Relaxed structures: Ag3Bi2SbS6

In Ag3Bi2SbS6, every S atom was replaced by O, Se or Te. Each began in the structure of Ag3Bi2SbS6, and the atoms and the lattice relaxed within its symmetry.

Ag3Bi2SbS6 (P-3m1), unstable to distortion according to a learned potential, relaxed in r2SCAN (VASP):
{"group": "P-3m1", "cell": {"a": 3.999, "c": 18.936}, "sites": [["Ag", "1b", 0, 0, 0.5], ["Ag", "2d", "1/3", "2/3", 0.1626], ["Bi", "2d", "1/3", "2/3", 0.6684], ["S", "2c", 0, 0, 0.2445], ["S", "2d", "1/3", "2/3", 0.4185], ["S", "2d", "1/3", "2/3", 0.9181], ["Sb", "1a", 0, 0, 0]]}

Ag3Bi2SbO6 (P-3m1), unstable to distortion according to a learned potential, relaxed in PBE (VASP):
{"group": "P-3m1", "cell": {"a": 3.571, "c": 16.993}, "sites": [["Ag", "1b", 0, 0, 0.5], ["Ag", "2d", "1/3", "2/3", 0.1627], ["Bi", "2d", "1/3", "2/3", 0.6686], ["O", "2c", 0, 0, 0.2556], ["O", "2d", "1/3", "2/3", 0.4065], ["O", "2d", "1/3", "2/3", 0.9316], ["Sb", "1a", 0, 0, 0]]}

Ag3Bi2SbSe6 (P-3m1), unstable to distortion according to a learned potential, relaxed in PBE (VASP):
{"group": "P-3m1", "cell": {"a": 4.176, "c": 19.744}, "sites": [["Ag", "1b", 0, 0, 0.5], ["Ag", "2d", "1/3", "2/3", 0.1631], ["Bi", "2d", "1/3", "2/3", 0.6683], ["Sb", "1a", 0, 0, 0], ["Se", "2c", 0, 0, 0.2427], ["Se", "2d", "1/3", "2/3", 0.4206], ["Se", "2d", "1/3", "2/3", 0.9159]]}

Ag3Bi2SbTe6 (P-3m1), unstable to distortion according to a learned potential, relaxed in PBE (VASP):
{"group": "P-3m1", "cell": {"a": 4.426, "c": 20.842}, "sites": [["Ag", "1b", 0, 0, 0.5], ["Ag", "2d", "1/3", "2/3", 0.163], ["Bi", "2d", "1/3", "2/3", 0.6684], ["Sb", "1a", 0, 0, 0], ["Te", "2c", 0, 0, 0.2405], ["Te", "2d", "1/3", "2/3", 0.4225], ["Te", "2d", "1/3", "2/3", 0.914]]}

Ag3Bi2SbSe6 (P-3m1), held on the lattice of Ag3Bi2SbS6, relaxed in r2SCAN (VASP):
{"group": "P-3m1", "cell": {"a": 3.999, "c": 18.935}, "sites": [["Ag", "1b", 0, 0, 0.5], ["Ag", "2d", "1/3", "2/3", 0.1627], ["Bi", "2d", "1/3", "2/3", 0.6685], ["Sb", "1a", 0, 0, 0], ["Se", "2c", 0, 0, 0.2405], ["Se", "2d", "1/3", "2/3", 0.4223], ["Se", "2d", "1/3", "2/3", 0.9146]]}

Ag3Bi2SbSe6 (P-3m1), held on the lattice of Ag3Bi2SbS6, relaxed in PBE (VASP):
{"group": "P-3m1", "cell": {"a": 4.02, "c": 19.012}, "sites": [["Ag", "1b", 0, 0, 0.5], ["Ag", "2d", "1/3", "2/3", 0.1627], ["Bi", "2d", "1/3", "2/3", 0.6685], ["Sb", "1a", 0, 0, 0], ["Se", "2c", 0, 0, 0.2399], ["Se", "2d", "1/3", "2/3", 0.423], ["Se", "2d", "1/3", "2/3", 0.9141]]}
